Relaxed structures: Ta2O5

Biaxial strain was applied to Ta2O5 in the (001) plane. Positive strain is tensile. The atoms and the rest of the lattice relaxed, so that the only stress is the imposed one.

Ta2O5 (Pmmn), +1.5% biaxial strain in the (001) plane, relaxed in r2SCAN:
{"group": "Cmmm", "cell": {"a": 3.894, "b": 13.198, "c": 3.852}, "sites": [["O", "2a", 0, 0, 0], ["O", "4i", 0, 0.3149, 0], ["O", "4j", 0, 0.1498, 0.5], ["Ta", "4i", 0, 0.1456, 0]]}

Ta2O5 (Pmmn), +3% biaxial strain in the (001) plane, relaxed in r2SCAN:
{"group": "Cmmm", "cell": {"a": 3.951, "b": 13.394, "c": 3.845}, "sites": [["O", "2a", 0, 0, 0], ["O", "4i", 0, 0.315, 0], ["O", "4j", 0, 0.15, 0.5], ["Ta", "4i", 0, 0.1454, 0]]}

Ta2O5 (Pmmn), +3% biaxial strain in the (001) plane, relaxed in PBEsol:
{"group": "Cmmm", "cell": {"a": 3.954, "b": 13.383, "c": 3.848}, "sites": [["O", "2a", 0, 0, 0], ["O", "4i", 0, 0.3147, 0], ["O", "4j", 0, 0.1499, 0.5], ["Ta", "4i", 0, 0.1457, 0]]}

Ta2O5 (Pmmn), +4.5% biaxial strain in the (001) plane, relaxed in r2SCAN:
{"group": "Cmmm", "cell": {"a": 4.009, "b": 13.589, "c": 3.839}, "sites": [["O", "2a", 0, 0, 0], ["O", "4i", 0, 0.3152, 0], ["O", "4j", 0, 0.1503, 0.5], ["Ta", "4i", 0, 0.145, 0]]}

Ta2O5 (Pmmn), +4.5% biaxial strain in the (001) plane, relaxed in PBEsol:
{"group": "Cmmm", "cell": {"a": 4.011, "b": 13.578, "c": 3.842}, "sites": [["O", "2a", 0, 0, 0], ["O", "4i", 0, 0.3148, 0], ["O", "4j", 0, 0.1501, 0.5], ["Ta", "4i", 0, 0.1454, 0]]}

Ta2O5 (Pmmn), +4.5% biaxial strain in the (001) plane, relaxed in r2SCAN+D3(BJ):
{"group": "Cmmm", "cell": {"a": 4.003, "b": 13.572, "c": 3.835}, "sites": [["O", "2a", 0, 0, 0], ["O", "4i", 0, 0.3152, 0], ["O", "4j", 0, 0.1505, 0.5], ["Ta", "4i", 0, 0.145, 0]]}

Ta2O5 (Pmmn), +4.5% biaxial strain in the (001) plane, other dimensions held, relaxed in r2SCAN:
{"group": "Cmmm", "cell": {"a": 4.009, "b": 13.589, "c": 3.876}, "sites": [["O", "2a", 0, 0, 0], ["O", "4i", 0, 0.3147, 0], ["O", "4j", 0, 0.149, 0.5], ["Ta", "4i", 0, 0.1451, 0]]}

Ta2O5 (Pmmn), +4.5% biaxial strain in the (001) plane, other dimensions held, relaxed in PBEsol:
{"group": "Cmmm", "cell": {"a": 4.011, "b": 13.578, "c": 3.869}, "sites": [["O", "2a", 0, 0, 0], ["O", "4i", 0, 0.3145, 0], ["O", "4j", 0, 0.1491, 0.5], ["Ta", "4i", 0, 0.1454, 0]]}
